Relaxed structures: Ga14SiAl5B5As25

A second Si atom was put on Ga sites at different distances from the first, in Si-doped Ga3AlBAs5. All runs used one cell of 50 atoms, in which the atoms and the lattice relaxed.

Ga14SiAl5B5As25 (Cm), relaxed in PBEsol:
{"group": "Cm", "cell": {"a": 12.807, "b": 19.378, "c": 9.489, "beta": 119.04}, "sites": [["Al", "2a", 0.1035, 0.5, 0.0021], ["Al", "4b", 0.1039, 0.1004, 0.006], ["Al", "4b", 0.1051, 0.3002, 0.0067], ["As", "2a", 0.0761, 0.5, 0.2422], ["As", "2a", 0.2047, 0, 0.6589], ["As", "2a", 0.32, 0.5, 0.0804], ["As", "2a", 0.3927, 0, 0.4176], ["As", "2a", 0.4981, 0.5, 0.8404], ["As", "4b", 0.003, 0.3996, 0.843], ["As", "4b", 0.0048, 0.2002, 0.8428], ["As", "4b", 0.0767, 0.3005, 0.2455], ["As", "4b", 0.0768, 0.1005, 0.2444], ["As", "4b", 0.2059, 0.2011, 0.6567], ["As", "4b", 0.208, 0.4016, 0.66], ["As", "4b", 0.3187, 0.0993, 0.0853], ["As", "4b", 0.3196, 0.299, 0.0869], ["As", "4b", 0.3933, 0.3998, 0.4158], ["As", "4b", 0.3951, 0.1995, 0.4196], ["B", "2a", 0.4004, 0, 0.2029], ["B", "4b", 0.4012, 0.1994, 0.2046], ["B", "4b", 0.4014, 0.3978, 0.2014], ["Ga", "2a", 0.1915, 0, 0.3937], ["Ga", "2a", 0.4939, 0.5, 0.5781], ["Ga", "4b", 0.1934, 0.4009, 0.3914], ["Ga", "4b", 0.1939, 0.2003, 0.3932], ["Ga", "4b", 0.3054, 0.1007, 0.8188], ["Ga", "4b", 0.3089, 0.3, 0.8226], ["Ga", "4b", 0.4956, 0.099, 0.5831], ["Ga", "4b", 0.4964, 0.2999, 0.581], ["Si", "2a", 0.3052, 0.5, 0.8159]]}

Ga13Si2Al5B5As25 (P1), close pair, relaxed in PBEsol:
50
Lattice="-4.6159 0.0005 8.308 6.3726 -9.6828 0.0141 6.3719 9.6823 0.015" pbc="T T T"
As 6.861 -3.872 1.314
As 0.55 -1.941 1.319
As 6.875 0 1.316
As 0.55 1.941 1.32
As 6.861 3.871 1.314
Ga 9.275 -3.894 1.497
Si 2.906 -1.922 1.508
Ga 9.293 0 1.529
Si 2.906 1.922 1.508
Ga 9.274 3.893 1.497
As 3.415 -3.81 2.84
As 3.4 0 2.84
As 3.414 3.81 2.841
As 9.834 -1.962 2.86
As 9.834 1.962 2.86
Ga 5.775 -3.853 3.484
Ga -0.584 -1.935 3.512
Ga 5.789 0 3.476
Ga -0.584 1.936 3.512
Ga 5.775 3.853 3.484
As -0.074 -3.886 4.851
As 6.315 -1.93 4.854
As -0.07 0 4.889
As 6.315 1.93 4.854
As -0.074 3.887 4.852
Ga 2.406 -7.738 5.045
Ga 2.405 7.738 5.045
Ga 2.369 -3.85 5.064
Ga 2.364 0 5.096
Ga 2.369 3.85 5.065
As 3.184 -5.789 6.279
As 3.179 -1.931 6.307
As -3.197 0 6.268
As 3.179 1.932 6.307
As 3.184 5.789 6.28
B 5.229 -5.751 6.65
B 5.244 -1.924 6.645
B 5.244 1.924 6.645
B -1.164 0 6.662
B 5.229 5.751 6.65
As 5.734 -3.839 7.611
As -0.687 -1.955 7.62
As 5.735 0 7.626
As -0.687 1.955 7.62
As 5.734 3.84 7.611
Al 1.74 -5.802 8.254
Al 1.712 -1.933 8.286
Al 8.122 0 8.272
Al 1.711 1.934 8.286
Al 1.74 5.802 8.255

Ga13Si2Al5B5As25 (Cm), middle pair, relaxed in PBEsol:
{"group": "Cm", "cell": {"a": 12.763, "b": 19.386, "c": 9.496, "beta": 119.06}, "sites": [["Al", "2a", 0.1034, 0.5, 0.0054], ["Al", "4b", 0.1052, 0.0994, 0.0055], ["Al", "4b", 0.1071, 0.2996, 0.0077], ["As", "2a", 0.074, 0.5, 0.2442], ["As", "2a", 0.2048, 0, 0.6526], ["As", "2a", 0.3204, 0.5, 0.0826], ["As", "2a", 0.3876, 0, 0.4163], ["As", "2a", 0.4984, 0.5, 0.8393], ["As", "4b", 0.0048, 0.3995, 0.845], ["As", "4b", 0.0056, 0.1999, 0.8447], ["As", "4b", 0.0771, 0.2994, 0.2449], ["As", "4b", 0.0784, 0.099, 0.2458], ["As", "4b", 0.2059, 0.2015, 0.6576], ["As", "4b", 0.2069, 0.402, 0.6584], ["As", "4b", 0.3193, 0.0993, 0.0845], ["As", "4b", 0.3225, 0.2998, 0.0886], ["As", "4b", 0.3927, 0.4001, 0.4154], ["As", "4b", 0.3954, 0.1998, 0.4183], ["B", "2a", 0.396, 0, 0.2], ["B", "4b", 0.4009, 0.2002, 0.2028], ["B", "4b", 0.4012, 0.4005, 0.2024], ["Ga", "2a", 0.4923, 0.5, 0.5759], ["Ga", "4b", 0.1922, 0.4005, 0.3904], ["Ga", "4b", 0.1955, 0.2001, 0.396], ["Ga", "4b", 0.3064, 0.1011, 0.8181], ["Ga", "4b", 0.3085, 0.3006, 0.8229], ["Ga", "4b", 0.4942, 0.0997, 0.5837], ["Ga", "4b", 0.4955, 0.3001, 0.5815], ["Si", "2a", 0.1881, 0, 0.3905], ["Si", "2a", 0.3043, 0.5, 0.815]]}

Ga13Si2Al5B5As25 (P1), far pair, relaxed in PBEsol:
50
Lattice="-4.6164 0.0213 8.2843 6.3919 -9.7177 0.0002 6.3599 9.6966 0.0321" pbc="T T T"
As 6.862 -3.894 1.303
As 6.871 -0.01 1.297
As 0.558 1.938 1.316
As 6.879 3.88 1.302
As 6.836 7.75 1.341
Ga 9.266 -3.904 1.496
Ga 2.899 -1.937 1.481
Ga 9.276 -0.014 1.539
Si 2.917 1.945 1.527
Ga 9.295 3.894 1.535
As 3.435 0.033 2.83
As 3.425 3.847 2.834
As 3.454 -3.85 2.859
As 9.791 -1.977 2.923
As 9.845 1.936 2.855
Ga 5.791 -3.896 3.484
Ga -0.598 -1.937 3.494
Ga 5.8 0.03 3.465
Ga -0.581 1.948 3.505
Ga 5.788 3.865 3.469
As -0.05 -3.886 4.81
As 6.369 -1.932 4.837
As -0.055 -0.007 4.846
As 6.325 1.946 4.856
As -0.08 3.893 4.868
Ga 2.427 -7.762 5.015
Ga 2.398 -3.878 5.045
Ga 2.357 3.878 5.039
Ga 2.387 0.033 5.052
Si 2.395 7.761 5.082
As 3.227 -1.918 6.243
As -3.202 -0.036 6.247
As 3.192 -5.822 6.276
As 3.166 1.968 6.299
As 3.168 5.843 6.266
B 5.285 -1.906 6.636
B -1.147 -0.124 6.603
B 5.23 1.959 6.638
B 5.24 5.821 6.619
B 5.236 -5.773 6.655
As 5.728 -3.84 7.585
As -0.637 -1.977 7.565
As 5.729 0.025 7.612
As -0.724 1.944 7.601
As 5.712 3.877 7.6
Al 1.732 -5.813 8.238
Al 1.746 -1.932 8.222
Al 8.099 -0.016 8.274
Al 1.68 1.961 8.271
Al 1.693 5.85 8.259

Ga3AlBAs5 (Cm), relaxed in PBEsol:
{"group": "Cm", "cell": {"a": 12.837, "b": 3.861, "c": 9.513, "beta": 118.98}, "sites": [["Al", "2a", 0.4957, 0.5, 0.9946], ["As", "2a", 0.0237, 0, 0.7563], ["As", "2a", 0.0962, 0.5, 0.1572], ["As", "2a", 0.2064, 0, 0.5811], ["As", "2a", 0.2816, 0.5, 0.916], ["As", "2a", 0.3944, 0, 0.3438], ["B", "2a", 0.1982, 0, 0.7945], ["Ga", "2a", 0.1032, 0.5, 0.4173], ["Ga", "2a", 0.2935, 0.5, 0.1819], ["Ga", "2a", 0.4071, 0, 0.6074]]}
